Computed properties of SrAuSi (Pmma)

The starting structure is a calculated one from the Alexandria database (agm005603958).

Method
Structure relaxed by r2SCAN in our DFT code. Relaxed separately: PBEsol (our DFT code).

Computing times, on virtual CPUs of a shared AMD EPYC server
Method | k-points | One run
r2SCAN (our DFT code) | 10×9×5 | 61 s on 1 CPU
PBEsol (our DFT code) | 10×9×5 | 34 s on 1 CPU
rSCAN (GPAW) | 10×9×5 | not given
HSE06 (our DFT code) | 8×7×4 | 38 s on 4 CPUs
One run is the wall time to compute the 6-atom cell from scratch, at fixed geometry with those k-points, plus any analysis of its bands, orbitals and charges, which differs between methods.

The plasma energy is the unscreened one, from the bands' slopes on the Fermi surface, which was sampled on a fine grid of its own, and not on the k-mesh. It is not the plasmon's energy, which is shifted by transitions between bands. Among metals that have been measured, Drude fits to optical data mostly come within 10% of such values for simple and noble metals. They are up to about 40% lower for transition metals and their compounds, and lower still for strongly correlated ones. The mean over directions is a root mean square. Spin-orbit coupling can matter with Au: in tests on metals with 5d elements, it lowered the plasma energy by 5% typically and 17% at most. The resistivity is only the part that phonons cause in a perfect, ordered crystal, by the Boltzmann equation with harmonic phonons and no thermal expansion. In tests, half of 74 compounds measured 1.1 to 2 times r2SCAN's value, or 1.2 to 2.1 times PBEsol's, in part from their defects. A quarter measured more, carbides often several times as much, and a few about a third less than was computed. Spin-orbit coupling is left out, and can matter with Au: in tests with Ta, W, Re, Ir and Pt, leaving it out put the resistivity 4 to 36% low. The mean over directions is the inverse of the mean conductivity, and is near a polycrystal's value.

Structure
The crystal is orthorhombic (Pmma). Its primitive cell in JSON:
{"lattice_angstrom": [[4.0282, 0.0, 0.0], [0.0, 4.5704, 0.0], [0.0, 0.0, 8.0135]], "species": ["Si", "Si", "Sr", "Sr", "Au", "Au"], "fractional": [[0.25, 0.5, 0.9205], [0.75, 0.5, 0.0795], [0.25, 0.0, 0.2475], [0.75, 0.0, 0.7525], [0.25, 0.5, 0.6167], [0.75, 0.5, 0.3833]]}

Properties
Property | r2SCAN | PBEsol
Formation energy (eV/atom) | −0.659 | −0.605
Volume per atom (Å³) | 24.59 | 23.88
Resistivity from phonons at 300 K (mean over directions), in μΩ cm | 19.8 | 20.4
Drude plasma energy (mean over directions), in eV | 4.34 | 4.35

It has no band gap in r2SCAN. It has none in HSE06 either.

Stability
At 0 K, r2SCAN finds no imaginary vibration in a supercell of 108 atoms.